Relaxed structures: SnZrWSe6

Hydrostatic pressure was applied to SnZrWSe6. The atoms and the lattice relaxed at each pressure.

SnZrWSe6 (P3m1), unstable to distortion according to a learned potential, relaxed in rev-vdW-DF2 (Quantum ESPRESSO):
{"group": "P3m1", "cell": {"a": 3.673, "c": 18.442}, "sites": [["Se", "1b", "1/3", "2/3", 0.0928], ["Se", "1b", "1/3", "2/3", 0.416], ["Se", "1b", "1/3", "2/3", 0.7502], ["Se", "1c", "2/3", "1/3", 0.253], ["Se", "1c", "2/3", "1/3", 0.5735], ["Se", "1c", "2/3", "1/3", 0.9144], ["Sn", "1a", 0, 0, 0.0033], ["W", "1a", 0, 0, 0.3346], ["Zr", "1a", 0, 0, 0.6621]]}

SnZrWSe6 (P3m1), at 2 GPa, relaxed in rev-vdW-DF2 (Quantum ESPRESSO):
{"group": "P3m1", "cell": {"a": 3.637, "c": 17.833}, "sites": [["Se", "1b", "1/3", "2/3", 0.0959], ["Se", "1b", "1/3", "2/3", 0.419], ["Se", "1b", "1/3", "2/3", 0.7543], ["Se", "1c", "2/3", "1/3", 0.2492], ["Se", "1c", "2/3", "1/3", 0.5706], ["Se", "1c", "2/3", "1/3", 0.9111], ["Sn", "1a", 0, 0, 0.0031], ["W", "1a", 0, 0, 0.3341], ["Zr", "1a", 0, 0, 0.6627]]}

SnZrWSe6 (P3m1), at 4 GPa, relaxed in rev-vdW-DF2 (Quantum ESPRESSO):
{"group": "P3m1", "cell": {"a": 3.604, "c": 17.488}, "sites": [["Se", "1b", "1/3", "2/3", 0.0978], ["Se", "1b", "1/3", "2/3", 0.4209], ["Se", "1b", "1/3", "2/3", 0.7568], ["Se", "1c", "2/3", "1/3", 0.2468], ["Se", "1c", "2/3", "1/3", 0.5686], ["Se", "1c", "2/3", "1/3", 0.9091], ["Sn", "1a", 0, 0, 0.003], ["W", "1a", 0, 0, 0.3339], ["Zr", "1a", 0, 0, 0.663]]}

SnZrWSe6 (P3m1), at 6 GPa, relaxed in rev-vdW-DF2 (Quantum ESPRESSO):
{"group": "P3m1", "cell": {"a": 3.575, "c": 17.247}, "sites": [["Se", "1b", "1/3", "2/3", 0.0992], ["Se", "1b", "1/3", "2/3", 0.4224], ["Se", "1b", "1/3", "2/3", 0.7586], ["Se", "1c", "2/3", "1/3", 0.245], ["Se", "1c", "2/3", "1/3", 0.5671], ["Se", "1c", "2/3", "1/3", 0.9076], ["Sn", "1a", 0, 0, 0.003], ["W", "1a", 0, 0, 0.3339], ["Zr", "1a", 0, 0, 0.6632]]}
